Relaxed structures: Pb2Sn4S3Se3

Biaxial strain was applied to Pb2Sn4S3Se3 in the (001) plane. Positive strain is tensile. Indices refer to the conventional cell of the ordered crystal (P2/m). On the tetragonal axes of the simpler crystal in which Sn and Pb aren't told apart, (001) is of the type {101}. The atoms and the rest of the lattice relaxed, so that the only stress is the imposed one.

Pb2Sn4S3Se3 (P2/m), unstable to distortion according to a learned potential, relaxed in PBE (CP2K):
{"group": "P2/m", "cell": {"a": 7.398, "b": 4.269, "c": 10.453, "beta": 90.03}, "sites": [["Pb", "1a", 0, 0, 0], ["Pb", "1e", 0.5, 0.5, 0], ["S", "1h", 0.5, 0.5, 0.5], ["S", "2n", 0.1665, 0.5, 0.827], ["Se", "1c", 0, 0, 0.5], ["Se", "2m", 0.3333, 0, 0.1731], ["Sn", "2m", 0.3333, 0, 0.6639], ["Sn", "2n", 0.1665, 0.5, 0.3363]]}

Pb2Sn4S3Se3 (P2/m), -1.6% biaxial strain in the (001) plane, relaxed in PBEsol (VASP):
{"group": "P2/m", "cell": {"a": 7.121, "b": 4.109, "c": 10.393, "beta": 90.03}, "sites": [["Pb", "1a", 0, 0, 0], ["Pb", "1e", 0.5, 0.5, 0], ["S", "1h", 0.5, 0.5, 0.5], ["S", "2n", 0.1663, 0.5, 0.8254], ["Se", "1c", 0, 0, 0.5], ["Se", "2m", 0.3331, 0, 0.174], ["Sn", "2m", 0.3336, 0, 0.6634], ["Sn", "2n", 0.1661, 0.5, 0.3364]]}

Pb2Sn4S3Se3 (P2/m), -1.6% biaxial strain in the (001) plane, relaxed in PBE (CP2K):
{"group": "P2/m", "cell": {"a": 7.278, "b": 4.2, "c": 10.613, "beta": 90.03}, "sites": [["Pb", "1a", 0, 0, 0], ["Pb", "1e", 0.5, 0.5, 0], ["S", "1h", 0.5, 0.5, 0.5], ["S", "2n", 0.1664, 0.5, 0.8267], ["Se", "1c", 0, 0, 0.5], ["Se", "2m", 0.3333, 0, 0.1733], ["Sn", "2m", 0.3333, 0, 0.6638], ["Sn", "2n", 0.1664, 0.5, 0.3363]]}

Pb2Sn4S3Se3 (P2/m), -0.8% biaxial strain in the (001) plane, relaxed in PBEsol (VASP):
{"group": "P2/m", "cell": {"a": 7.179, "b": 4.143, "c": 10.305, "beta": 90.03}, "sites": [["Pb", "1a", 0, 0, 0], ["Pb", "1e", 0.5, 0.5, 0], ["S", "1h", 0.5, 0.5, 0.5], ["S", "2n", 0.1664, 0.5, 0.8256], ["Se", "1c", 0, 0, 0.5], ["Se", "2m", 0.3332, 0, 0.174], ["Sn", "2m", 0.3335, 0, 0.6634], ["Sn", "2n", 0.1661, 0.5, 0.3365]]}

Pb2Sn4S3Se3 (P2/m), -0.8% biaxial strain in the (001) plane, relaxed in PBE (CP2K):
{"group": "P2/m", "cell": {"a": 7.338, "b": 4.235, "c": 10.534, "beta": 90.03}, "sites": [["Pb", "1a", 0, 0, 0], ["Pb", "1e", 0.5, 0.5, 0], ["S", "1h", 0.5, 0.5, 0.5], ["S", "2n", 0.1664, 0.5, 0.8269], ["Se", "1c", 0, 0, 0.5], ["Se", "2m", 0.3333, 0, 0.1732], ["Sn", "2m", 0.3333, 0, 0.6638], ["Sn", "2n", 0.1664, 0.5, 0.3363]]}

Pb2Sn4S3Se3 (P2/m), +0.8% biaxial strain in the (001) plane, relaxed in PBEsol (VASP):
{"group": "P2/m", "cell": {"a": 7.294, "b": 4.21, "c": 10.128, "beta": 90.03}, "sites": [["Pb", "1a", 0, 0, 0], ["Pb", "1e", 0.5, 0.5, 0], ["S", "1h", 0.5, 0.5, 0.5], ["S", "2n", 0.1664, 0.5, 0.8259], ["Se", "1c", 0, 0, 0.5], ["Se", "2m", 0.3332, 0, 0.1739], ["Sn", "2m", 0.3334, 0, 0.6633], ["Sn", "2n", 0.1663, 0.5, 0.3366]]}

Pb2Sn4S3Se3 (P2/m), +0.8% biaxial strain in the (001) plane, relaxed in PBE (CP2K):
{"group": "P2/m", "cell": {"a": 7.456, "b": 4.303, "c": 10.376, "beta": 90.03}, "sites": [["Pb", "1a", 0, 0, 0], ["Pb", "1e", 0.5, 0.5, 0], ["S", "1h", 0.5, 0.5, 0.5], ["S", "2n", 0.1665, 0.5, 0.8272], ["Se", "1c", 0, 0, 0.5], ["Se", "2m", 0.3333, 0, 0.1731], ["Sn", "2m", 0.3333, 0, 0.6639], ["Sn", "2n", 0.1665, 0.5, 0.3363]]}

Pb2Sn4S3Se3 (P2/m), +1.6% biaxial strain in the (001) plane, relaxed in PBEsol (VASP):
{"group": "P2/m", "cell": {"a": 7.352, "b": 4.243, "c": 10.04, "beta": 90.04}, "sites": [["Pb", "1a", 0, 0, 0], ["Pb", "1e", 0.5, 0.5, 0], ["S", "1h", 0.5, 0.5, 0.5], ["S", "2n", 0.1664, 0.5, 0.826], ["Se", "1c", 0, 0, 0.5], ["Se", "2m", 0.3332, 0, 0.1738], ["Sn", "2m", 0.3333, 0, 0.6634], ["Sn", "2n", 0.1664, 0.5, 0.3367]]}

Pb2Sn4S3Se3 (P2/m), +1.6% biaxial strain in the (001) plane, relaxed in PBE (CP2K):
{"group": "P2/m", "cell": {"a": 7.515, "b": 4.337, "c": 10.297, "beta": 90.03}, "sites": [["Pb", "1a", 0, 0, 0], ["Pb", "1e", 0.5, 0.5, 0], ["S", "1h", 0.5, 0.5, 0.5], ["S", "2n", 0.1665, 0.5, 0.8273], ["Se", "1c", 0, 0, 0.5], ["Se", "2m", 0.3333, 0, 0.173], ["Sn", "2m", 0.3333, 0, 0.6639], ["Sn", "2n", 0.1665, 0.5, 0.3363]]}

Pb2Sn4S3Se3 (P2/m), +1.6% biaxial strain in the (001) plane, other dimensions held, relaxed in PBEsol (VASP):
{"group": "P2/m", "cell": {"a": 7.352, "b": 4.243, "c": 10.216, "beta": 90.03}, "sites": [["Pb", "1a", 0, 0, 0], ["Pb", "1e", 0.5, 0.5, 0], ["S", "1h", 0.5, 0.5, 0.5], ["S", "2n", 0.1664, 0.5, 0.8262], ["Se", "1c", 0, 0, 0.5], ["Se", "2m", 0.3332, 0, 0.1736], ["Sn", "2m", 0.3334, 0, 0.6634], ["Sn", "2n", 0.1662, 0.5, 0.3364]]}

Pb2Sn4S3Se3 (P2/m), +1.6% biaxial strain in the (001) plane, other dimensions held, relaxed in PBE (CP2K):
{"group": "P2/m", "cell": {"a": 7.515, "b": 4.337, "c": 10.455, "beta": 90.03}, "sites": [["Pb", "1a", 0, 0, 0], ["Pb", "1e", 0.5, 0.5, 0], ["S", "1h", 0.5, 0.5, 0.5], ["S", "2n", 0.1665, 0.5, 0.8274], ["Se", "1c", 0, 0, 0.5], ["Se", "2m", 0.3333, 0, 0.1729], ["Sn", "2m", 0.3334, 0, 0.6639], ["Sn", "2n", 0.1663, 0.5, 0.3361]]}
